Relaxed structures: IrCo4Ni

In IrCo4Ni, a fraction x of the Ni atoms was replaced by Pt. Every composition used one cell of 12 atoms with 2 of these sites, and the atoms and the lattice relaxed.

IrCo4Pt (C2), spin-polarized, relaxed in PBEsol (VASP):
{"group": "C2", "cell": {"a": 4.464, "b": 7.739, "c": 4.415, "beta": 109.5}, "sites": [["Co", "2a", 0, 0.3329, 0], ["Co", "2b", 0, 0.1714, 0.5], ["Co", "2b", 0, 0.4908, 0.5], ["Co", "2b", 0, 0.8377, 0.5], ["Ir", "2a", 0, 0.0006, 0], ["Pt", "2a", 0, 0.6666, 0]]}
